Relaxed structures: Y2Au3Zn4Al

In Y2Au3Zn4Al, one Zn atom in 16 (site 3 of 3) was replaced by Ni or Ag. All runs used one cell of 40 atoms, in which the atoms and the lattice relaxed.

Y2Au3Zn4Al (P-4m2), relaxed in r2SCAN:
{"group": "P-4m2", "cell": {"a": 3.993, "c": 11.814}, "sites": [["Al", "1b", 0.5, 0.5, 0], ["Au", "1a", 0, 0, 0], ["Au", "2g", 0, 0.5, 0.6467], ["Y", "2g", 0, 0.5, 0.243], ["Zn", "1c", 0.5, 0.5, 0.5], ["Zn", "1d", 0, 0, 0.5], ["Zn", "2g", 0, 0.5, 0.8608]]}

Y2Au3Zn4Al (P-4m2), relaxed in PBEsol:
{"group": "P-4m2", "cell": {"a": 3.938, "c": 11.879}, "sites": [["Al", "1b", 0.5, 0.5, 0], ["Au", "1a", 0, 0, 0], ["Au", "2g", 0, 0.5, 0.6476], ["Y", "2g", 0, 0.5, 0.2444], ["Zn", "1c", 0.5, 0.5, 0.5], ["Zn", "1d", 0, 0, 0.5], ["Zn", "2g", 0, 0.5, 0.8594]]}

Ni substituting for Zn (site 3 of 3) in Y2Au3Zn4Al (P-4m2), 1 in 16, relaxed in r2SCAN:
40
Lattice="0 8.1872 0 -7.7182 0 0 3.8591 4.0936 11.8475" pbc="T T T"
Al -5.789 2.047 0.072
Al -1.929 2.047 0.072
Zn -5.786 4.118 1.65
Zn -1.932 4.118 1.65
Zn -5.786 8.163 1.65
Zn -1.932 8.163 1.65
Y -3.859 2.047 2.873
Y 0 2.047 2.89
Y 0 6.14 2.874
Y -3.859 6.14 2.955
Au -5.783 4.1 4.184
Au -1.935 4.1 4.184
Au -5.783 8.181 4.184
Au -1.935 8.181 4.184
Zn -5.77 2.047 5.841
Zn -1.948 2.047 5.841
Zn -5.783 6.14 5.874
Zn -1.935 6.14 5.874
Zn -3.859 4.093 6.016
Zn 0 4.111 5.975
Zn -3.859 8.188 6.016
Zn 0 8.17 5.975
Au 0 10.234 7.611
Au -3.859 6.14 7.679
Au 0 6.14 7.668
Au -3.859 10.234 7.69
Y -1.879 4.036 9.007
Y 1.879 4.036 9.007
Y -1.879 8.245 9.007
Y 1.879 8.245 9.007
Ni 0 10.234 10.119
Zn -3.859 6.14 10.182
Zn 0 6.14 10.191
Zn -3.859 10.234 10.245
Au -3.859 4.104 11.794
Au 0 4.104 11.772
Au -3.859 8.177 11.794
Au 0 8.177 11.772
Al -1.766 10.234 11.809
Al 1.766 10.234 11.809

Ni substituting for Zn (site 3 of 3) in Y2Au3Zn4Al (P-4m2), 1 in 16, relaxed in PBEsol:
40
Lattice="0 8.186 0 -7.4932 0 0 3.7466 4.093 11.9213" pbc="T T T"
Al -5.62 2.047 0.114
Al -1.873 2.047 0.114
Zn -5.599 4.117 1.678
Zn -1.894 4.117 1.678
Zn -5.599 8.162 1.678
Zn -1.894 8.162 1.678
Y -3.747 2.047 2.945
Y 0 2.047 2.904
Y 0 6.14 2.871
Y -3.747 6.14 3.015
Au -5.64 4.101 4.201
Au -1.854 4.101 4.201
Au -5.64 8.178 4.201
Au -1.854 8.178 4.201
Zn -5.612 2.047 5.843
Zn -1.882 2.047 5.843
Zn -5.617 6.14 5.877
Zn -1.876 6.14 5.877
Zn -3.747 4.096 6.072
Zn 0 4.108 6.066
Zn -3.747 8.183 6.072
Zn 0 8.171 6.066
Au -3.747 6.14 7.737
Au 0 6.14 7.729
Au -3.747 10.233 7.731
Au 0 10.233 7.682
Y -1.827 4.032 9.048
Y 1.827 4.032 9.048
Y -1.827 8.247 9.048
Y 1.827 8.247 9.048
Zn -3.747 6.14 10.235
Zn 0 6.14 10.23
Ni 0 10.233 10.177
Zn -3.747 10.233 10.272
Au -3.747 4.092 11.84
Au 0 4.107 11.798
Au -3.747 8.188 11.84
Au 0 8.172 11.798
Al -1.729 10.233 11.909
Al 1.729 10.233 11.909

Ag substituting for Zn (site 3 of 3) in Y2Au3Zn4Al (P-4m2), 1 in 16, relaxed in r2SCAN:
40
Lattice="0 7.7447 0 -8.2053 0 0 4.1027 3.8724 11.9228" pbc="T T T"
Au 0 3.864 0.051
Au 0 7.753 0.051
Au -4.103 0.097 0.188
Au -4.103 3.775 0.188
Zn -6.196 3.87 1.685
Zn -2.009 3.87 1.685
Zn -6.196 7.747 1.685
Zn -2.009 7.747 1.685
Y -4.103 1.936 2.923
Y -4.103 5.809 2.875
Y 0 5.809 2.924
Y 0 1.936 2.971
Au -6.14 3.892 4.213
Au -2.066 3.892 4.213
Au -6.14 7.725 4.213
Au -2.066 7.725 4.213
Zn -4.103 3.885 5.903
Zn 0 3.925 5.863
Zn -4.103 7.732 5.903
Zn 0 7.692 5.863
Zn -2.056 5.809 6.037
Zn 2.056 5.809 6.037
Zn -6.11 9.681 5.986
Zn -2.095 9.681 5.986
Au 0 9.681 7.566
Au -4.103 5.809 7.715
Au 0 5.809 7.722
Au -4.103 9.681 7.718
Y -2.054 3.872 8.968
Y 2.054 3.872 8.968
Y -2.054 7.745 8.968
Y 2.054 7.745 8.968
Zn -4.103 5.809 10.241
Zn 0 5.809 10.262
Zn -4.103 9.681 10.257
Ag 0 9.681 10.252
Al -2.071 5.809 11.861
Al 2.071 5.809 11.861
Al -2.063 9.681 11.893
Al 2.063 9.681 11.893

Ag substituting for Zn (site 3 of 3) in Y2Au3Zn4Al (P-4m2), 1 in 16, relaxed in PBEsol:
40
Lattice="0 7.5202 0 -8.209 0 0 4.1045 3.7601 11.9861" pbc="T T T"
Au 0 3.744 0.091
Au 0 7.537 0.091
Au -4.105 0.097 0.218
Au -4.105 3.663 0.218
Zn -6.197 3.746 1.713
Zn -2.012 3.746 1.713
Zn -6.197 7.534 1.713
Zn -2.012 7.534 1.713
Y -4.105 5.64 2.88
Y 0 5.64 2.929
Y -4.105 1.88 2.975
Y 0 1.88 3.032
Au -6.139 3.807 4.227
Au -2.07 3.807 4.227
Au -6.139 7.473 4.227
Au -2.07 7.473 4.227
Zn -4.105 3.777 5.897
Zn 0 3.814 5.854
Zn -4.105 7.503 5.897
Zn 0 7.467 5.854
Zn -6.117 9.4 6.043
Zn -2.092 9.4 6.043
Zn -2.057 5.64 6.12
Zn 2.057 5.64 6.12
Au 0 9.4 7.619
Au -4.105 5.64 7.768
Au 0 5.64 7.771
Au -4.105 9.4 7.765
Y -2.051 3.756 8.999
Y 2.051 3.756 8.999
Y -2.051 7.525 8.999
Y 2.051 7.525 8.999
Zn -4.105 5.64 10.28
Zn 0 5.64 10.299
Zn -4.105 9.4 10.303
Ag 0 9.4 10.29
Al -2.066 5.64 11.88
Al 2.066 5.64 11.88
Al -2.044 9.4 11.927
Al 2.044 9.4 11.927
